Relaxed structures: In4NSb3

In In4NSb3, a fraction x of the Sb atoms was replaced by As. Every composition used one cell of 8 atoms with 3 of these sites, and the atoms and the lattice relaxed.

In4NSb3 (Pmm2), relaxed in GAM (VASP):
{"group": "Pmm2", "cell": {"a": 4.484, "b": 9.102, "c": 6.273}, "sites": [["In", "1a", 0, 0, 0.9205], ["In", "1b", 0, 0.5, 0.0293], ["In", "2h", 0.5, 0.2009, 0.5345], ["N", "1c", 0.5, 0, 0.7399], ["Sb", "1d", 0.5, 0.5, 0.7454], ["Sb", "2g", 0, 0.2271, 0.248]]}

In4NSb3 (Pmm2), relaxed in r2SCAN+D3(BJ)-ATM+SOC (our DFT code):
{"group": "Pmm2", "cell": {"a": 4.314, "b": 8.826, "c": 6.027}, "sites": [["In", "1a", 0, 0, 0.9089], ["In", "1b", 0, 0.5, 0.0359], ["In", "2h", 0.5, 0.2025, 0.5379], ["N", "1c", 0.5, 0, 0.7465], ["Sb", "1d", 0.5, 0.5, 0.7426], ["Sb", "2g", 0, 0.2232, 0.2452]]}

In4NSb3 (Pmm2), relaxed in HSEsol (our DFT code):
{"group": "Pmm2", "cell": {"a": 4.279, "b": 8.748, "c": 5.98}, "sites": [["In", "1a", 0, 0, 0.9101], ["In", "1b", 0, 0.5, 0.0354], ["In", "2h", 0.5, 0.2025, 0.5375], ["N", "1c", 0.5, 0, 0.7459], ["Sb", "1d", 0.5, 0.5, 0.7427], ["Sb", "2g", 0, 0.2232, 0.2454]]}

In4NSb2As (Pm), relaxed in r2SCAN (our DFT code):
{"group": "Pm", "cell": {"a": 5.953, "b": 4.245, "c": 8.689, "beta": 90.27}, "sites": [["As", "1a", 0.7532, 0, 0.218], ["In", "1a", 0.0828, 0, 0.0105], ["In", "1a", 0.9536, 0, 0.4839], ["In", "1b", 0.4544, 0.5, 0.8003], ["In", "1b", 0.4883, 0.5, 0.2071], ["N", "1b", 0.2553, 0.5, 0.0109], ["Sb", "1a", 0.7563, 0, 0.7723], ["Sb", "1b", 0.2561, 0.5, 0.497]]}

In4NSb2As (Pm), relaxed in PBEsol (our DFT code):
{"group": "Pm", "cell": {"a": 5.943, "b": 4.205, "c": 8.644, "beta": 90.28}, "sites": [["As", "1a", 0.7536, 0, 0.2159], ["In", "1a", 0.0854, 0, 0.0102], ["In", "1a", 0.9509, 0, 0.483], ["In", "1b", 0.4538, 0.5, 0.801], ["In", "1b", 0.4875, 0.5, 0.2077], ["N", "1b", 0.2544, 0.5, 0.0115], ["Sb", "1a", 0.7577, 0, 0.7727], ["Sb", "1b", 0.2568, 0.5, 0.498]]}

In4NSb2As (Pm), relaxed in GAM (VASP):
{"group": "Pm", "cell": {"a": 6.154, "b": 4.389, "c": 8.922, "beta": 90.29}, "sites": [["As", "1a", 0.7516, 0, 0.222], ["In", "1a", 0.0738, 0, 0.0099], ["In", "1a", 0.96, 0, 0.4842], ["In", "1b", 0.4585, 0.5, 0.801], ["In", "1b", 0.4884, 0.5, 0.2065], ["N", "1b", 0.2607, 0.5, 0.0097], ["Sb", "1a", 0.7533, 0, 0.7695], ["Sb", "1b", 0.2538, 0.5, 0.4972]]}

In4NSb2As (Pm), relaxed in r2SCAN+D3(BJ)-ATM+SOC (our DFT code):
{"group": "Pm", "cell": {"a": 5.923, "b": 4.226, "c": 8.659, "beta": 90.27}, "sites": [["As", "1a", 0.7535, 0, 0.2176], ["In", "1a", 0.0839, 0, 0.0106], ["In", "1a", 0.9528, 0, 0.4839], ["In", "1b", 0.4538, 0.5, 0.7999], ["In", "1b", 0.4883, 0.5, 0.2073], ["N", "1b", 0.2547, 0.5, 0.0111], ["Sb", "1a", 0.7567, 0, 0.7726], ["Sb", "1b", 0.2564, 0.5, 0.497]]}

In4NSb2As (Pm), relaxed in HSEsol (our DFT code):
{"group": "Pm", "cell": {"a": 5.875, "b": 4.197, "c": 8.588, "beta": 90.25}, "sites": [["As", "1a", 0.7533, 0, 0.2177], ["In", "1a", 0.083, 0, 0.0102], ["In", "1a", 0.9536, 0, 0.4842], ["In", "1b", 0.4546, 0.5, 0.7999], ["In", "1b", 0.4879, 0.5, 0.2073], ["N", "1b", 0.255, 0.5, 0.0108], ["Sb", "1a", 0.7563, 0, 0.7726], ["Sb", "1b", 0.2562, 0.5, 0.4972]]}

In4NSb2As (Pm), relaxed in HSE06 (our DFT code):
{"group": "Pm", "cell": {"a": 5.933, "b": 4.247, "c": 8.675, "beta": 90.26}, "sites": [["As", "1a", 0.7528, 0, 0.2188], ["In", "1a", 0.0806, 0, 0.0101], ["In", "1a", 0.9557, 0, 0.4842], ["In", "1b", 0.4554, 0.5, 0.8004], ["In", "1b", 0.4879, 0.5, 0.2069], ["N", "1b", 0.2558, 0.5, 0.0106], ["Sb", "1a", 0.7555, 0, 0.7718], ["Sb", "1b", 0.2562, 0.5, 0.4972]]}

In4NSbAs2 (Pmm2), relaxed in r2SCAN (our DFT code):
{"group": "Pmm2", "cell": {"a": 4.172, "b": 8.524, "c": 5.842}, "sites": [["As", "2g", 0, 0.2224, 0.2454], ["In", "1a", 0, 0, 0.925], ["In", "1b", 0, 0.5, 0.0573], ["In", "2h", 0.5, 0.2048, 0.5186], ["N", "1c", 0.5, 0, 0.744], ["Sb", "1d", 0.5, 0.5, 0.7457]]}

In4NSbAs2 (Pmm2), relaxed in PBEsol (our DFT code):
{"group": "Pmm2", "cell": {"a": 4.13, "b": 8.48, "c": 5.849}, "sites": [["As", "2g", 0, 0.2211, 0.2445], ["In", "1a", 0, 0, 0.9219], ["In", "1b", 0, 0.5, 0.0611], ["In", "2h", 0.5, 0.2046, 0.5192], ["N", "1c", 0.5, 0, 0.7446], ["Sb", "1d", 0.5, 0.5, 0.7451]]}

In4NSbAs2 (Pmm2), relaxed in r2SCAN+D3(BJ)-ATM+SOC (our DFT code):
{"group": "Pmm2", "cell": {"a": 4.151, "b": 8.495, "c": 5.818}, "sites": [["As", "2g", 0, 0.2221, 0.245], ["In", "1a", 0, 0, 0.924], ["In", "1b", 0, 0.5, 0.0585], ["In", "2h", 0.5, 0.205, 0.5188], ["N", "1c", 0.5, 0, 0.7445], ["Sb", "1d", 0.5, 0.5, 0.7454]]}

In4NSbAs2 (Pmm2), relaxed in HSE06 (our DFT code):
{"group": "Pmm2", "cell": {"a": 4.171, "b": 8.51, "c": 5.831}, "sites": [["As", "2g", 0, 0.2228, 0.2459], ["In", "1a", 0, 0, 0.9263], ["In", "1b", 0, 0.5, 0.0554], ["In", "2h", 0.5, 0.2048, 0.5187], ["N", "1c", 0.5, 0, 0.7434], ["Sb", "1d", 0.5, 0.5, 0.7457]]}

In4NAs3 (Pmm2), relaxed in GAM (VASP):
{"group": "Pmm2", "cell": {"a": 4.231, "b": 8.536, "c": 5.931}, "sites": [["As", "1d", 0.5, 0.5, 0.7488], ["As", "2g", 0, 0.232, 0.249], ["In", "1a", 0, 0, 0.94], ["In", "1b", 0, 0.5, 0.0215], ["In", "2h", 0.5, 0.2149, 0.5243], ["N", "1c", 0.5, 0, 0.7432]]}

In4NAs3 (Pmm2), relaxed in r2SCAN+D3(BJ)-ATM+SOC (our DFT code):
{"group": "Pmm2", "cell": {"a": 4.096, "b": 8.299, "c": 5.73}, "sites": [["As", "1d", 0.5, 0.5, 0.7466], ["As", "2g", 0, 0.2292, 0.2474], ["In", "1a", 0, 0, 0.9323], ["In", "1b", 0, 0.5, 0.0262], ["In", "2h", 0.5, 0.2157, 0.5264], ["N", "1c", 0.5, 0, 0.7472]]}

In4NAs3 (Pmm2), relaxed in HSEsol (our DFT code):
{"group": "Pmm2", "cell": {"a": 4.064, "b": 8.237, "c": 5.699}, "sites": [["As", "1d", 0.5, 0.5, 0.7468], ["As", "2g", 0, 0.2288, 0.2474], ["In", "1a", 0, 0, 0.9319], ["In", "1b", 0, 0.5, 0.0266], ["In", "2h", 0.5, 0.2154, 0.5265], ["N", "1c", 0.5, 0, 0.7468]]}
